Relaxed structures from a DFT study of Pb on Ga's site in GaAs (F-43m)

They can include metastable forms and reference structures, such as a clean host or a free molecule. Learned potentials proposed many of the starting structures, and made any amorphous part.

A periodic cell (As27Ga26Pb, charge +1), relaxed in DD-RSH-CAM:
54
Lattice="-8.502 0 8.502 0 8.502 8.502 -8.502 8.502 0" pbc="T T T"
Ga -2.876 2.885 0.022
Ga -5.646 5.655 0.04
Ga -5.655 2.827 2.845
Ga -2.825 5.648 2.843
Ga -2.847 0.024 2.867
Ga -8.458 5.653 2.86
Ga -5.619 8.453 2.885
Ga -8.509 11.38 2.889
As -4.239 4.239 4.263
As -7.072 7.081 4.279
As -9.902 9.919 4.266
Ga -8.476 2.884 5.624
Ga -2.872 8.458 5.628
Ga -5.638 0.024 5.653
Ga -5.656 5.647 5.68
Ga -11.328 5.691 5.676
Ga -0.022 5.657 5.661
Ga -8.491 8.505 5.686
Ga -11.327 11.327 5.68
Ga -5.672 11.343 5.682
As -7.083 4.25 7.102
As -9.91 7.092 7.096
As -4.255 7.084 7.093
As -12.743 9.919 7.102
As -7.077 9.926 7.094
As -9.911 12.748 7.093
Pb -8.5 0.093 8.501
Ga -8.494 5.679 8.51
Ga -2.838 5.657 8.482
Ga -11.321 8.505 8.513
Ga -5.667 8.508 8.507
Ga -8.493 11.337 8.511
Ga -14.117 11.381 8.498
As -9.903 4.25 9.92
As -12.729 7.081 9.93
As -7.08 7.095 9.923
As -9.911 9.926 9.925
As -4.244 9.918 9.921
As -7.072 12.745 9.931
As -12.732 12.782 9.936
As -9.976 15.516 10.005
As -15.442 10.034 10.067
Ga -5.664 5.69 11.339
Ga -8.497 8.508 11.334
Ga -11.322 11.343 11.331
As -9.912 7.084 12.745
As -9.926 12.78 12.745
As -12.748 9.946 12.758
As -7.082 9.918 12.756
As -15.57 12.781 12.773
As -12.747 15.598 12.759
As -10.057 10.05 15.445
As -15.507 15.517 15.525
As -12.761 12.781 15.581

A periodic cell (As27Ga26Pb, net moment 1 μB), relaxed in DD-RSH-CAM:
54
Lattice="-8.502 0 8.502 0 8.502 8.502 -8.502 8.502 0" pbc="T T T"
Ga -2.859 2.871 0.029
Ga -5.66 2.84 2.837
Ga -8.489 5.66 2.851
Ga -11.358 8.498 2.878
Ga -5.642 8.488 2.853
Ga -8.505 11.368 2.874
As -4.239 4.253 4.259
As -7.077 7.089 4.255
As -9.913 9.919 4.26
Ga -8.465 2.874 5.635
Ga -14.112 8.499 5.63
Ga -11.319 5.657 5.677
Ga -5.655 5.676 5.673
Ga -8.492 8.505 5.676
Ga -2.845 8.483 5.651
Ga -11.32 11.341 5.68
Ga -5.655 11.329 5.675
As -7.068 4.262 7.091
As -9.909 7.086 7.09
As -4.237 7.085 7.098
As -12.739 9.92 7.086
As -7.074 9.92 7.095
As -9.904 12.766 7.096
Pb -8.498 0.052 8.481
Ga -14.141 5.654 8.507
Ga -8.491 5.675 8.508
Ga -11.324 8.505 8.506
Ga -5.656 8.506 8.511
Ga -8.489 11.342 8.509
Ga -14.12 11.374 8.495
Ga -11.34 14.157 8.514
As -9.908 4.261 9.93
As -12.743 7.087 9.919
As -7.071 7.086 9.928
As -9.905 9.92 9.924
As -4.24 9.918 9.936
As -12.731 12.757 9.928
As -7.074 12.766 9.922
As -10.032 15.499 10.047
As -15.438 10.081 10.059
Ga -11.328 5.675 11.343
Ga -8.488 8.506 11.342
Ga -11.323 11.331 11.344
Ga -14.162 14.163 11.34
As -9.901 12.759 12.747
As -9.901 7.084 12.76
As -12.744 9.91 12.755
As -7.063 9.918 12.757
As -15.575 12.751 12.765
As -12.736 15.567 12.757
Ga -16.991 14.151 14.156
As -10.069 10.105 15.428
As -15.436 15.484 15.449
As -12.748 12.755 15.596

A periodic cell (As27Ga26Pb, charge -1), relaxed in DD-RSH-CAM:
54
Lattice="-8.502 0 8.502 0 8.502 8.502 -8.502 8.502 0" pbc="T T T"
Ga -0.079 2.865 2.884
As -4.28 4.26 4.222
As -7.121 7.092 4.205
As -9.99 9.882 4.226
Ga -2.864 2.833 5.636
Ga -5.687 5.698 5.633
Ga -8.529 8.502 5.645
Ga -5.668 11.309 5.64
Ga -2.756 8.493 5.745
Ga -8.514 14.177 5.693
As -7.088 4.264 7.05
As -12.774 9.883 7.013
As -9.933 7.07 7.071
As -4.25 7.076 7.078
As -7.103 9.907 7.071
As -9.943 12.75 7.064
Ga -5.612 2.869 8.422
Ga -8.51 5.657 8.494
Ga -11.357 8.502 8.476
Ga -5.683 8.484 8.489
Ga -8.524 11.333 8.481
Ga -11.314 14.179 8.494
Pb -16.551 8.761 8.953
As -9.955 4.262 9.913
As -12.796 7.09 9.882
As -7.087 7.06 9.918
As -9.933 9.907 9.904
As -4.273 9.914 9.906
As -12.699 12.768 9.876
As -7.115 12.777 9.888
As -9.991 15.576 9.938
As -14.9 10.692 10.602
Ga -11.37 5.696 11.317
Ga -2.907 8.44 11.325
Ga -8.516 8.484 11.323
Ga -11.361 11.311 11.339
Ga -5.704 11.343 11.301
Ga -14.2 14.074 11.311
Ga -8.57 14.165 11.318
Ga -14.136 8.513 11.367
As -7.098 9.914 12.733
As -9.923 12.723 12.749
As -12.787 15.513 12.719
As -9.926 7.075 12.755
As -12.667 9.862 12.839
As -15.638 12.765 12.809
Ga -5.678 8.441 14.099
Ga -8.525 11.315 14.174
Ga -11.347 14.139 14.158
As -15.564 15.572 15.515
As -9.859 9.908 15.647
As -12.757 12.719 15.578
Ga -14.185 14.161 16.935
Ga -11.334 11.313 16.979
